Crystal record: Pd4Ge2Si3 (Amm2)

The starting structure is that of Pd2Si (P-62m), with 1/3 of the Pd replaced by Ge in one ordered arrangement.

Method
We optimised the atoms and lattice with plane-wave r2SCAN in VASP, keeping the symmetry. For comparison we relaxed it with PBE (GPAW).

Computing times, on virtual CPUs of a shared server
Method | k-points | One run
r2SCAN (VASP) | 11×5×5 | not given
r2SCAN (GPAW) | 11×5×5 | 4.3 min on 8 CPUs
PBE (GPAW) | 11×5×5 | 2.4 min on 6 CPUs
r2SCAN+rVV10 (VASP) | 11×5×5 | not given
One run is the wall time to compute the 9-atom cell from scratch, at fixed geometry with those k-points, plus any analysis of its bands, orbitals and charges, which differs between methods.

A machine-learned potential finds that this structure, once disturbed, distorts and gains at least 51 meV per atom. The density of states is a broadened average over interpolated bands, and can be 20% or more from the value at the Fermi level itself.

Properties
Formation energy (eV/atom): r2SCAN gives −0.129, PBE gives −0.207
Volume per atom (Å³): r2SCAN gives 15.80, PBE gives 16.02
Density of states at E_F (states/eV per atom): r2SCAN gives 0.33, PBE gives 0.36

It has no band gap in r2SCAN. The machine-learned potential MACE-MPA-0 has no result, as it relaxes the parent to another structure.

Structure
The crystal is orthorhombic (Amm2). Its primitive cell in extended XYZ format, in Å:
9
Lattice="3.1352 0 0 0 5.2173 4.3464 0 -5.2173 4.3464" pbc="T T T"
Si 0 1.772 4.315
Si 0 -1.772 4.315
Si 1.568 0 0.693
Ge 0 1.326 7.338
Ge 0 -1.326 7.338
Pd 0 0 2.616
Pd 1.568 0 5.166
Pd 1.568 2.908 5.841
Pd 1.568 -2.908 5.841